Relaxed structures: Co3AgCu2

In Co3AgCu2, every Co atom was replaced by Ni, Ru or Ir. Each began in the structure of Co3AgCu2, and the atoms and the lattice relaxed within its symmetry.

Co3AgCu2 (P3m1), spin-polarized, relaxed in PBEsol (VASP):
{"group": "P3m1", "cell": {"a": 2.556, "c": 12.588}, "sites": [["Ag", "1a", 0, 0, 0.0021], ["Co", "1b", "1/3", "2/3", 0.1864], ["Co", "1c", "2/3", "1/3", 0.3344], ["Co", "1c", "2/3", "1/3", 0.8198], ["Cu", "1a", 0, 0, 0.4974], ["Cu", "1b", "1/3", "2/3", 0.6599]]}

Ni3AgCu2 (P3m1), spin-polarized, relaxed in PBEsol (VASP):
{"group": "P3m1", "cell": {"a": 2.57, "c": 12.393}, "sites": [["Ag", "1a", 0, 0, 0.0011], ["Cu", "1a", 0, 0, 0.4976], ["Cu", "1b", "1/3", "2/3", 0.6613], ["Ni", "1b", "1/3", "2/3", 0.1831], ["Ni", "1c", "2/3", "1/3", 0.3368], ["Ni", "1c", "2/3", "1/3", 0.8202]]}

Ru3AgCu2 (P3m1), relaxed in r2SCAN (VASP):
{"group": "P3m1", "cell": {"a": 2.681, "c": 13.212}, "sites": [["Ag", "1a", 0, 0, 0.9985], ["Cu", "1a", 0, 0, 0.5053], ["Cu", "1b", "1/3", "2/3", 0.6557], ["Ru", "1b", "1/3", "2/3", 0.1858], ["Ru", "1c", "2/3", "1/3", 0.3401], ["Ru", "1c", "2/3", "1/3", 0.8146]]}

Ru3AgCu2 (P3m1), relaxed in PBEsol (VASP):
{"group": "P3m1", "cell": {"a": 2.665, "c": 13.089}, "sites": [["Ag", "1a", 0, 0, 0.9985], ["Cu", "1a", 0, 0, 0.505], ["Cu", "1b", "1/3", "2/3", 0.6566], ["Ru", "1b", "1/3", "2/3", 0.1842], ["Ru", "1c", "2/3", "1/3", 0.3396], ["Ru", "1c", "2/3", "1/3", 0.8161]]}

Ir3AgCu2 (P3m1), relaxed in PBEsol (VASP):
{"group": "P3m1", "cell": {"a": 2.69, "c": 13.134}, "sites": [["Ag", "1a", 0, 0, 0.9974], ["Cu", "1a", 0, 0, 0.5067], ["Cu", "1b", "1/3", "2/3", 0.6557], ["Ir", "1b", "1/3", "2/3", 0.1801], ["Ir", "1c", "2/3", "1/3", 0.3449], ["Ir", "1c", "2/3", "1/3", 0.8151]]}

Ir3AgCu2 (P3m1), held on the lattice of Co3AgCu2, relaxed in r2SCAN (VASP):
{"group": "P3m1", "cell": {"a": 2.577, "c": 12.803}, "sites": [["Ag", "1a", 0, 0, 0.9961], ["Cu", "1a", 0, 0, 0.5094], ["Cu", "1b", "1/3", "2/3", 0.6541], ["Ir", "1b", "1/3", "2/3", 0.1783], ["Ir", "1c", "2/3", "1/3", 0.3481], ["Ir", "1c", "2/3", "1/3", 0.8141]]}

Ir3AgCu2 (P3m1), held on the lattice of Co3AgCu2, relaxed in PBEsol (VASP):
{"group": "P3m1", "cell": {"a": 2.556, "c": 12.588}, "sites": [["Ag", "1a", 0, 0, 0.9959], ["Cu", "1a", 0, 0, 0.5097], ["Cu", "1b", "1/3", "2/3", 0.6545], ["Ir", "1b", "1/3", "2/3", 0.1771], ["Ir", "1c", "2/3", "1/3", 0.3479], ["Ir", "1c", "2/3", "1/3", 0.8149]]}
